Relaxed structures: Ni

Films of Ni with (0001) faces were cut to different thicknesses. Each has the bulk's composition, and bare surfaces. The in-plane lattice was held at the bulk's, and all atoms relaxed.

The (0001) surface of Ni (P63/mmc), 4.0 Å film, spin-polarized, relaxed in LDA (VASP):
2
Lattice="2.4189 0 0 -1.2094 2.0948 0 0 0 14.9877" pbc="T T F"
Ni 0 1.397 6.528
Ni 1.209 0.698 8.459

The (0001) surface of Ni (P63/mmc), 8.0 Å film, spin-polarized, relaxed in LDA (VASP):
4
Lattice="2.4189 0 0 -1.2094 2.0948 0 0 0 18.963" pbc="T T F"
Ni 0 1.397 6.526
Ni 1.209 0.698 8.489
Ni 0 1.397 10.474
Ni 1.209 0.698 12.437

The (0001) surface of Ni (P63/mmc), 11.9 Å film, spin-polarized, relaxed in LDA (VASP):
6
Lattice="2.4189 0 0 -1.2094 2.0948 0 0 0 22.9384" pbc="T T F"
Ni 0 1.397 6.528
Ni 1.209 0.698 8.488
Ni 0 1.397 10.473
Ni 1.209 0.698 12.465
Ni 0 1.397 14.45
Ni 1.209 0.698 16.41

The (0001) surface of Ni (P63/mmc), 15.9 Å film, spin-polarized, relaxed in LDA (VASP):
8
Lattice="2.4189 0 0 -1.2094 2.0948 0 0 0 26.9137" pbc="T T F"
Ni 0 1.397 6.528
Ni 1.209 0.698 8.487
Ni 0 1.397 10.474
Ni 1.209 0.698 12.465
Ni 0 1.397 14.449
Ni 1.209 0.698 16.44
Ni 0 1.397 18.427
Ni 1.209 0.698 20.386
